Relaxed structures: Y5InN6

Biaxial strain was applied to Y5InN6 in the (010) plane. Positive strain is tensile. Indices refer to the conventional cell of the ordered crystal (P2/m). On the cubic axes of the simpler crystal in which In and Y aren't told apart, (010) is of the type {110}. The atoms and the rest of the lattice relaxed, so that the only stress is the imposed one.

Y5InN6 (P2/m), relaxed in r2SCAN+D3(BJ):
{"group": "P2/m", "cell": {"a": 5.939, "b": 3.43, "c": 8.361, "beta": 90.51}, "sites": [["In", "1f", 0, 0.5, 0.5], ["N", "1b", 0, 0.5, 0], ["N", "1d", 0.5, 0, 0], ["N", "2m", 0.164, 0, 0.6645], ["N", "2n", 0.3406, 0.5, 0.3314], ["Y", "1g", 0.5, 0, 0.5], ["Y", "2m", 0.1663, 0, 0.1707], ["Y", "2n", 0.331, 0.5, 0.832]]}

Y5InN6 (P2/m), +0.8% biaxial strain in the (010) plane, relaxed in HSE06:
{"group": "P2/m", "cell": {"a": 5.987, "b": 3.417, "c": 8.431, "beta": 90.48}, "sites": [["In", "1f", 0, 0.5, 0.5], ["N", "1b", 0, 0.5, 0], ["N", "1d", 0.5, 0, 0], ["N", "2m", 0.163, 0, 0.664], ["N", "2n", 0.3417, 0.5, 0.3309], ["Y", "1g", 0.5, 0, 0.5], ["Y", "2m", 0.1664, 0, 0.171], ["Y", "2n", 0.3311, 0.5, 0.8325]]}

Y5InN6 (P2/m), +0.8% biaxial strain in the (010) plane, relaxed in PBEsol:
{"group": "P2/m", "cell": {"a": 5.966, "b": 3.404, "c": 8.396, "beta": 90.61}, "sites": [["In", "1f", 0, 0.5, 0.5], ["N", "1b", 0, 0.5, 0], ["N", "1d", 0.5, 0, 0], ["N", "2m", 0.1638, 0, 0.665], ["N", "2n", 0.3442, 0.5, 0.3299], ["Y", "1g", 0.5, 0, 0.5], ["Y", "2m", 0.1669, 0, 0.1705], ["Y", "2n", 0.3309, 0.5, 0.8322]]}

Y5InN6 (P2/m), +0.8% biaxial strain in the (010) plane, relaxed in r2SCAN:
{"group": "P2/m", "cell": {"a": 6.008, "b": 3.428, "c": 8.458, "beta": 90.52}, "sites": [["In", "1f", 0, 0.5, 0.5], ["N", "1b", 0, 0.5, 0], ["N", "1d", 0.5, 0, 0], ["N", "2m", 0.1631, 0, 0.6642], ["N", "2n", 0.3424, 0.5, 0.3306], ["Y", "1g", 0.5, 0, 0.5], ["Y", "2m", 0.1666, 0, 0.1709], ["Y", "2n", 0.3311, 0.5, 0.8324]]}

Y5InN6 (P2/m), +0.8% biaxial strain in the (010) plane, relaxed in r2SCAN+D3(BJ):
{"group": "P2/m", "cell": {"a": 5.986, "b": 3.416, "c": 8.428, "beta": 90.51}, "sites": [["In", "1f", 0, 0.5, 0.5], ["N", "1b", 0, 0.5, 0], ["N", "1d", 0.5, 0, 0], ["N", "2m", 0.1632, 0, 0.6641], ["N", "2n", 0.3421, 0.5, 0.3308], ["Y", "1g", 0.5, 0, 0.5], ["Y", "2m", 0.1665, 0, 0.1708], ["Y", "2n", 0.331, 0.5, 0.8323]]}

Y5InN6 (P2/m), +1.6% biaxial strain in the (010) plane, relaxed in HSE06:
{"group": "P2/m", "cell": {"a": 6.035, "b": 3.403, "c": 8.498, "beta": 90.48}, "sites": [["In", "1f", 0, 0.5, 0.5], ["N", "1b", 0, 0.5, 0], ["N", "1d", 0.5, 0, 0], ["N", "2m", 0.162, 0, 0.6636], ["N", "2n", 0.3433, 0.5, 0.3303], ["Y", "1g", 0.5, 0, 0.5], ["Y", "2m", 0.1665, 0, 0.1711], ["Y", "2n", 0.3313, 0.5, 0.8327]]}

Y5InN6 (P2/m), +1.6% biaxial strain in the (010) plane, relaxed in PBEsol:
{"group": "P2/m", "cell": {"a": 6.014, "b": 3.39, "c": 8.463, "beta": 90.61}, "sites": [["In", "1f", 0, 0.5, 0.5], ["N", "1b", 0, 0.5, 0], ["N", "1d", 0.5, 0, 0], ["N", "2m", 0.1629, 0, 0.6646], ["N", "2n", 0.3458, 0.5, 0.3292], ["Y", "1g", 0.5, 0, 0.5], ["Y", "2m", 0.1671, 0, 0.1706], ["Y", "2n", 0.3311, 0.5, 0.8325]]}

Y5InN6 (P2/m), +1.6% biaxial strain in the (010) plane, relaxed in r2SCAN:
{"group": "P2/m", "cell": {"a": 6.055, "b": 3.414, "c": 8.525, "beta": 90.52}, "sites": [["In", "1f", 0, 0.5, 0.5], ["N", "1b", 0, 0.5, 0], ["N", "1d", 0.5, 0, 0], ["N", "2m", 0.1622, 0, 0.6638], ["N", "2n", 0.344, 0.5, 0.3299], ["Y", "1g", 0.5, 0, 0.5], ["Y", "2m", 0.1667, 0, 0.1709], ["Y", "2n", 0.3313, 0.5, 0.8327]]}

Y5InN6 (P2/m), +1.6% biaxial strain in the (010) plane, relaxed in r2SCAN+D3(BJ):
{"group": "P2/m", "cell": {"a": 6.034, "b": 3.403, "c": 8.495, "beta": 90.51}, "sites": [["In", "1f", 0, 0.5, 0.5], ["N", "1b", 0, 0.5, 0], ["N", "1d", 0.5, 0, 0], ["N", "2m", 0.1623, 0, 0.6637], ["N", "2n", 0.3437, 0.5, 0.3301], ["Y", "1g", 0.5, 0, 0.5], ["Y", "2m", 0.1667, 0, 0.1709], ["Y", "2n", 0.3312, 0.5, 0.8326]]}

Y5InN6 (P2/m), +2.4% biaxial strain in the (010) plane, relaxed in HSE06:
{"group": "P2/m", "cell": {"a": 6.082, "b": 3.391, "c": 8.565, "beta": 90.48}, "sites": [["In", "1f", 0, 0.5, 0.5], ["N", "1b", 0, 0.5, 0], ["N", "1d", 0.5, 0, 0], ["N", "2m", 0.1611, 0, 0.6632], ["N", "2n", 0.3449, 0.5, 0.3296], ["Y", "1g", 0.5, 0, 0.5], ["Y", "2m", 0.1666, 0, 0.1712], ["Y", "2n", 0.3315, 0.5, 0.833]]}

Y5InN6 (P2/m), +2.4% biaxial strain in the (010) plane, relaxed in PBEsol:
{"group": "P2/m", "cell": {"a": 6.061, "b": 3.377, "c": 8.53, "beta": 90.61}, "sites": [["In", "1f", 0, 0.5, 0.5], ["N", "1b", 0, 0.5, 0], ["N", "1d", 0.5, 0, 0], ["N", "2m", 0.162, 0, 0.6642], ["N", "2n", 0.3474, 0.5, 0.3285], ["Y", "1g", 0.5, 0, 0.5], ["Y", "2m", 0.1672, 0, 0.1707], ["Y", "2n", 0.3314, 0.5, 0.8327]]}

Y5InN6 (P2/m), +2.4% biaxial strain in the (010) plane, relaxed in r2SCAN:
{"group": "P2/m", "cell": {"a": 6.103, "b": 3.402, "c": 8.592, "beta": 90.52}, "sites": [["In", "1f", 0, 0.5, 0.5], ["N", "1b", 0, 0.5, 0], ["N", "1d", 0.5, 0, 0], ["N", "2m", 0.1613, 0, 0.6634], ["N", "2n", 0.3457, 0.5, 0.3292], ["Y", "1g", 0.5, 0, 0.5], ["Y", "2m", 0.1668, 0, 0.171], ["Y", "2n", 0.3315, 0.5, 0.8329]]}

Y5InN6 (P2/m), +2.4% biaxial strain in the (010) plane, relaxed in r2SCAN+D3(BJ):
{"group": "P2/m", "cell": {"a": 6.081, "b": 3.39, "c": 8.562, "beta": 90.51}, "sites": [["In", "1f", 0, 0.5, 0.5], ["N", "1b", 0, 0.5, 0], ["N", "1d", 0.5, 0, 0], ["N", "2m", 0.1614, 0, 0.6633], ["N", "2n", 0.3453, 0.5, 0.3294], ["Y", "1g", 0.5, 0, 0.5], ["Y", "2m", 0.1668, 0, 0.171], ["Y", "2n", 0.3314, 0.5, 0.8328]]}

Y5InN6 (P2/m), +2.4% biaxial strain in the (010) plane, other dimensions held, relaxed in HSE06:
{"group": "P2/m", "cell": {"a": 6.082, "b": 3.431, "c": 8.565, "beta": 90.48}, "sites": [["In", "1f", 0, 0.5, 0.5], ["N", "1b", 0, 0.5, 0], ["N", "1d", 0.5, 0, 0], ["N", "2m", 0.1619, 0, 0.6637], ["N", "2n", 0.344, 0.5, 0.33], ["Y", "1g", 0.5, 0, 0.5], ["Y", "2m", 0.1665, 0, 0.1711], ["Y", "2n", 0.3315, 0.5, 0.833]]}

Y5InN6 (P2/m), +2.4% biaxial strain in the (010) plane, other dimensions held, relaxed in PBEsol:
{"group": "P2/m", "cell": {"a": 6.061, "b": 3.419, "c": 8.53, "beta": 90.61}, "sites": [["In", "1f", 0, 0.5, 0.5], ["N", "1b", 0, 0.5, 0], ["N", "1d", 0.5, 0, 0], ["N", "2m", 0.1628, 0, 0.6648], ["N", "2n", 0.3465, 0.5, 0.3289], ["Y", "1g", 0.5, 0, 0.5], ["Y", "2m", 0.1672, 0, 0.1706], ["Y", "2n", 0.3313, 0.5, 0.8326]]}

Y5InN6 (P2/m), +2.4% biaxial strain in the (010) plane, other dimensions held, relaxed in r2SCAN:
{"group": "P2/m", "cell": {"a": 6.103, "b": 3.442, "c": 8.592, "beta": 90.52}, "sites": [["In", "1f", 0, 0.5, 0.5], ["N", "1b", 0, 0.5, 0], ["N", "1d", 0.5, 0, 0], ["N", "2m", 0.1621, 0, 0.664], ["N", "2n", 0.3448, 0.5, 0.3296], ["Y", "1g", 0.5, 0, 0.5], ["Y", "2m", 0.1668, 0, 0.171], ["Y", "2n", 0.3314, 0.5, 0.8329]]}

Y5InN6 (P2/m), +2.4% biaxial strain in the (010) plane, other dimensions held, relaxed in r2SCAN+D3(BJ):
{"group": "P2/m", "cell": {"a": 6.081, "b": 3.43, "c": 8.562, "beta": 90.51}, "sites": [["In", "1f", 0, 0.5, 0.5], ["N", "1b", 0, 0.5, 0], ["N", "1d", 0.5, 0, 0], ["N", "2m", 0.1622, 0, 0.6639], ["N", "2n", 0.3444, 0.5, 0.3298], ["Y", "1g", 0.5, 0, 0.5], ["Y", "2m", 0.1667, 0, 0.171], ["Y", "2n", 0.3314, 0.5, 0.8328]]}
